Computed properties of Ag2CdSnSTe3 (Cm)

This crystal was built from Ag2CdSnSTe3 (Cm) by rearranging the Ag and Cd atoms into a pattern of space group Cm.

How was it computed?
We optimised the atoms and lattice with plane-wave HSE06 in our DFT code, keeping the symmetry. For comparison we relaxed it with r2SCAN (our DFT code).

Computing times, on virtual CPUs of a shared AMD EPYC server
Method | k-points | One run
HSE06 (our DFT code) | 4×4×3 | 96 s on 8 CPUs
HSE06 (VASP) | 2×2×2 | not given
r2SCAN (our DFT code) | 4×4×3 | 2.4 min on 2 CPUs
LAK (VASP) | 4×4×3 | not given
MS-B86bl (VASP) | 4×4×3 | not given
HISS+SOC (our DFT code) | 2×2×2 | 2.3 min on 8 CPUs
G0W0@HSE06 (VASP) | 1×1×1 | not given
evGW0@r2SCAN (VASP) | 1×1×1 | not given
One run is the wall time to compute the 16-atom cell from scratch, at fixed geometry with those k-points, plus any analysis of its bands, orbitals and charges, which differs between methods. Semilocal runs correct the energies, forces and stresses of HSE06 (VASP) for a coarse k-mesh, and a single run's time leaves them out.

Spin-orbit coupling is left out of the properties listed below, though the crystal holds Te. The formation energy's elemental references include the S8 molecule.

Where are the atoms?
data_Ag2CdSnSTe3
_symmetry_space_group_name_H-M 'Cm'
_symmetry_Int_Tables_number 8
_cell_length_a 12.453
_cell_length_b 9.061
_cell_length_c 8.966
_cell_angle_alpha 90
_cell_angle_beta 91
_cell_angle_gamma 90
loop_
_atom_site_label
_atom_site_fract_x
_atom_site_fract_y
_atom_site_fract_z
S1 0.1155 0 0.0047
S2 0.624 0 0.5129
Ag1 0.0064 0.2733 0.4994
Cd1 0.4913 0.2678 0.9972
Ag2 0.2257 0 0.7546
Ag3 0.7345 0 0.2722
Sn1 0.2342 0 0.2333
Sn2 0.7379 0 0.7326
Te1 0.1072 0 0.4801
Te2 0.6158 0 0.9924
Te3 0.3625 0.2483 0.7383
Te4 0.3639 0.2473 0.2526

What does the calculation predict?
Method | Band gap (eV) | Formation energy (eV/atom) | Volume per atom (Å³) | Harmonic-mean electron mass (m_e)
HSE06 | 0.85 | −0.341 | 31.61 | n/a
r2SCAN | 0.35 | −0.304 | 31.41 | 0.067

In HSE06 the gap is direct in this ordered cell; the valence edge is mainly Te p and Ag d. The self-consistent evGW0@r2SCAN in the program VASP gives a band gap of 0.54 eV. Local-orbital LDA in the program PySCF disagrees on the band gap, giving 0.00 eV. LDA in the program GPAW disagrees on the band gap, giving 0.00 eV.

What is known of its stability?
At 0 K, PBEsol in our DFT code finds no imaginary vibration at the zone centre. In HSE06 another ordering, of space group P1, lies 7 meV/atom lower.